Relaxed structures: Sr3CaZr4O12

In Sr3CaZr4O12, every Ca atom was replaced by Mg or Ba. Each began in the structure of Sr3CaZr4O12, and the atoms and the lattice relaxed within its symmetry.

Sr3CaZr4O12 (P-42m), unstable to distortion according to a learned potential, relaxed in PBEsol (VASP):
{"group": "P-42m", "cell": {"a": 5.712, "c": 8.31}, "sites": [["Ca", "1c", 0, 0, 0.5], ["O", "2e", 0, 0.5, 0], ["O", "2f", 0, 0.5, 0.5], ["O", "4n", 0.1834, 0.1834, 0.7399], ["O", "4n", 0.3138, 0.3138, 0.2473], ["Sr", "1a", 0, 0, 0], ["Sr", "1b", 0.5, 0.5, 0.5], ["Sr", "1d", 0.5, 0.5, 0], ["Zr", "4m", 0, 0.5, 0.2518]]}

Sr3MgZr4O12 (P-42m), unstable to distortion according to a learned potential, relaxed in PBEsol (VASP):
{"group": "P-42m", "cell": {"a": 5.673, "c": 8.279}, "sites": [["Mg", "1c", 0, 0, 0.5], ["O", "2e", 0, 0.5, 0], ["O", "2f", 0, 0.5, 0.5], ["O", "4n", 0.1749, 0.1749, 0.7211], ["O", "4n", 0.3176, 0.3176, 0.2429], ["Sr", "1a", 0, 0, 0], ["Sr", "1b", 0.5, 0.5, 0.5], ["Sr", "1d", 0.5, 0.5, 0], ["Zr", "4m", 0, 0.5, 0.2553]]}

Sr3MgZr4O12 (P-42m), unstable to distortion according to a learned potential, relaxed in r2SCAN (VASP):
{"group": "P-42m", "cell": {"a": 5.703, "c": 8.305}, "sites": [["Mg", "1c", 0, 0, 0.5], ["O", "2e", 0, 0.5, 0], ["O", "2f", 0, 0.5, 0.5], ["O", "4n", 0.176, 0.176, 0.7204], ["O", "4n", 0.3162, 0.3162, 0.2432], ["Sr", "1a", 0, 0, 0], ["Sr", "1b", 0.5, 0.5, 0.5], ["Sr", "1d", 0.5, 0.5, 0], ["Zr", "4m", 0, 0.5, 0.2557]]}

BaSr3Zr4O12 (P-42m), relaxed in PBEsol (VASP):
{"group": "P-42m", "cell": {"a": 5.782, "c": 8.353}, "sites": [["Ba", "1c", 0, 0, 0.5], ["O", "2e", 0, 0.5, 0], ["O", "2f", 0, 0.5, 0.5], ["O", "4n", 0.1979, 0.1979, 0.7594], ["O", "4n", 0.3051, 0.3051, 0.2522], ["Sr", "1a", 0, 0, 0], ["Sr", "1b", 0.5, 0.5, 0.5], ["Sr", "1d", 0.5, 0.5, 0], ["Zr", "4m", 0, 0.5, 0.2483]]}
